Relaxed structures: La3RhAg2In3

Films of La3RhAg2In3 with (10-10) faces were cut to different thicknesses. Each has the bulk's composition, and bare surfaces. Indices refer to the conventional cell of the ordered crystal (P-62m). The in-plane lattice was held at the bulk's, and all atoms relaxed.

La3RhAg2In3 (P-62m), relaxed in PBEsol:
{"group": "P-62m", "cell": {"a": 7.507, "c": 4.444}, "sites": [["Ag", "2d", "1/3", "2/3", 0.5], ["In", "3g", 0, 0.2373, 0.5], ["La", "3f", 0, 0.5987, 0], ["Rh", "1a", 0, 0, 0]]}

The (10-10) surface of La3RhAg2In3 (P-62m), 6.5 Å film, relaxed in r2SCAN:
9
Lattice="4.4938 0 0 0 7.6195 0 0 0 18.1974" pbc="T T F"
La 0 5.071 6.604
Ag 2.247 0.058 6.97
In 2.247 2.867 7.594
La 0 0.776 9.099
Rh 0 4.179 9.099
In 2.247 5.722 9.099
In 2.247 2.867 10.603
Ag 2.247 0.058 11.227
La 0 5.071 11.594

The (10-10) surface of La3RhAg2In3 (P-62m), 6.5 Å film, relaxed in PBEsol:
9
Lattice="4.4471 0 0 0 7.5046 0 0 0 18.1974" pbc="T T F"
La 0 5.015 6.617
Ag 2.224 0.053 6.981
In 2.224 2.821 7.606
La 0 0.734 9.099
Rh 0 4.104 9.099
In 2.224 5.651 9.099
In 2.224 2.821 10.592
Ag 2.224 0.053 11.216
La 0 5.015 11.58

The (10-10) surface of La3RhAg2In3 (P-62m), 13.0 Å film, relaxed in r2SCAN:
18
Lattice="4.4938 0 0 0 7.6195 0 0 0 24.695" pbc="T T F"
La 0 5.005 6.605
Ag 2.247 7.614 6.914
In 2.247 2.817 7.545
La 0 0.772 9.025
Rh 0 4.071 9.014
In 2.247 5.683 9.104
In 2.247 2.924 10.564
Ag 2.247 0.038 11.253
La 0 5.364 11.731
La 0 1.554 12.964
Ag 2.247 3.848 13.442
In 2.247 6.734 14.131
In 2.247 1.873 15.591
Rh 0 0.261 15.681
La 0 4.582 15.67
In 2.247 6.627 17.15
Ag 2.247 3.804 17.781
La 0 1.195 18.09

The (10-10) surface of La3RhAg2In3 (P-62m), 13.0 Å film, relaxed in PBEsol:
18
Lattice="4.4471 0 0 0 7.5046 0 0 0 24.695" pbc="T T F"
La 0 4.979 6.676
Ag 2.224 7.494 6.979
In 2.224 2.779 7.59
La 0 0.743 9.063
Rh 0 3.979 9.073
In 2.224 5.609 9.154
In 2.224 2.871 10.604
Ag 2.224 0.034 11.274
La 0 5.282 11.757
La 0 1.53 12.938
Ag 2.224 3.786 13.421
In 2.224 6.623 14.091
In 2.224 1.857 15.541
Rh 0 0.227 15.622
La 0 4.495 15.632
In 2.224 6.531 17.105
Ag 2.224 3.742 17.716
La 0 1.227 18.019

The (10-10) surface of La3RhAg2In3 (P-62m), 19.5 Å film, relaxed in r2SCAN:
27
Lattice="4.4938 0 0 0 7.6195 0 0 0 31.1926" pbc="T T F"
La 0 4.988 6.554
Ag 2.247 7.606 6.836
In 2.247 2.809 7.515
La 0 0.744 8.956
Rh 0 4.093 8.964
In 2.247 5.696 9.066
In 2.247 2.907 10.508
Ag 2.247 0.048 11.204
La 0 5.362 11.7
La 0 1.512 12.987
Ag 2.247 3.805 13.395
In 2.247 6.734 14.045
Rh 0 0.032 15.596
In 2.247 1.803 15.596
La 0 4.613 15.596
In 2.247 6.734 17.148
Ag 2.247 3.805 17.797
La 0 1.512 18.206
La 0 5.362 19.493
Ag 2.247 0.048 19.988
In 2.247 2.907 20.684
In 2.247 5.696 22.127
La 0 0.744 22.237
Rh 0 4.093 22.229
In 2.247 2.809 23.678
Ag 2.247 7.606 24.356
La 0 4.988 24.638

The (10-10) surface of La3RhAg2In3 (P-62m), 19.5 Å film, relaxed in PBEsol:
27
Lattice="4.4471 0 0 0 7.5046 0 0 0 31.1926" pbc="T T F"
La 0 4.959 6.678
Ag 2.224 7.486 6.962
In 2.224 2.77 7.612
La 0 0.717 9.052
Rh 0 4.001 9.079
In 2.224 5.619 9.165
In 2.224 2.857 10.602
Ag 2.224 0.044 11.276
La 0 5.281 11.774
La 0 1.5 13.007
Ag 2.224 3.748 13.429
In 2.224 6.624 14.058
Rh 0 0.028 15.596
In 2.224 1.795 15.596
La 0 4.525 15.596
In 2.224 6.624 17.135
Ag 2.224 3.748 17.764
La 0 1.5 18.185
La 0 5.281 19.418
Ag 2.224 0.044 19.916
In 2.224 2.857 20.59
In 2.224 5.619 22.028
La 0 0.717 22.141
Rh 0 4.001 22.113
In 2.224 2.77 23.581
Ag 2.224 7.486 24.231
La 0 4.959 24.514
